Crystal record: CdMg7S6Se2 (P3m1)

This crystal was modelled from HgZn7S6Se2 (P3m1; itself made from ZnS by substitution) by replacing Zn by Mg, then replacing Hg by Cd.

We optimised the atoms and lattice with plane-wave r2SCAN in VASP, keeping the symmetry. For comparison we relaxed it with the hybrid HSE06 (VASP) and PBEsol (VASP).

Computing times, on virtual CPUs of a shared AMD EPYC server
Method | k-points | One run
r2SCAN (VASP) | 7×7×1 | 2.9 min on 2 CPUs
PBEsol (VASP) | 7×7×1 | 2.7 min on 1 CPU
mBJ (VASP) | 7×7×1 | 6.5 min on 1 CPU
LMBJ (VASP) | 7×7×1 | 8.7 min on 1 CPU
r2SCANh (VASP) | 4×4×1 | 4.2 min on 16 CPUs
HSE06 (VASP) | 4×4×1 | 1.8 min on 16 CPUs
One run is the wall time to compute the 16-atom cell from scratch, at fixed geometry with those k-points, plus any analysis of its bands, orbitals and charges, which differs between methods. Semilocal runs correct the energies, forces and stresses of r2SCANh (VASP) and HSE06 (VASP) for a coarse k-mesh, and a single run's time leaves them out.

The formation energy's elemental references include the S8 molecule. The HSE06 k-mesh is coarse, which can put its gap about 0.05 eV off.

The crystal is trigonal (P3m1). Its primitive cell in POSCAR format:
CdMg7S6Se2
1.0
4.0682 0 0
-2.0341 3.5232 0
0 0 26.5737
S Mg Se Cd
6 7 2 1
Direct
0.6667 0.3333 0.9737
0.3333 0.6667 0.2162
0.6667 0.3333 0.337
0.3333 0.6667 0.4681
0.6667 0.3333 0.7207
0 0 0.0949
0.3333 0.6667 0.7498
0.3333 0.6667 0.1241
0 0 0.0028
0.6667 0.3333 0.8816
0.6667 0.3333 0.2451
0 0 0.4963
0.6667 0.3333 0.6285
0 0 0.5931
0.3333 0.6667 0.8464
0.3333 0.6667 0.3722

At 0 K, PBEsol finds no imaginary vibration at the zone centre.

Property | r2SCAN | HSE06 | PBEsol
Band gap (eV) | 2.93 | 3.43 | 2.29
Formation energy (eV/atom) | −1.493 | −1.406 | −1.258
Volume per atom (Å³) | 23.81 | 23.87 | 23.68
Bulk modulus (GPa) | 58 | n/a | 56
Harmonic-mean electron mass (m_e) | 0.306 | 0.274 | 0.244
Harmonic-mean hole mass (m_e) | 0.70 | 0.68 | 0.63

In r2SCAN the gap is direct; the valence edge is mainly S p; the conduction edge is mainly S s and Cd s. mBJ in the program VASP disagrees on the harmonic-mean electron mass, giving 0.418 m_e. LMBJ in the program VASP disagrees on the harmonic-mean electron mass, giving 0.399 m_e.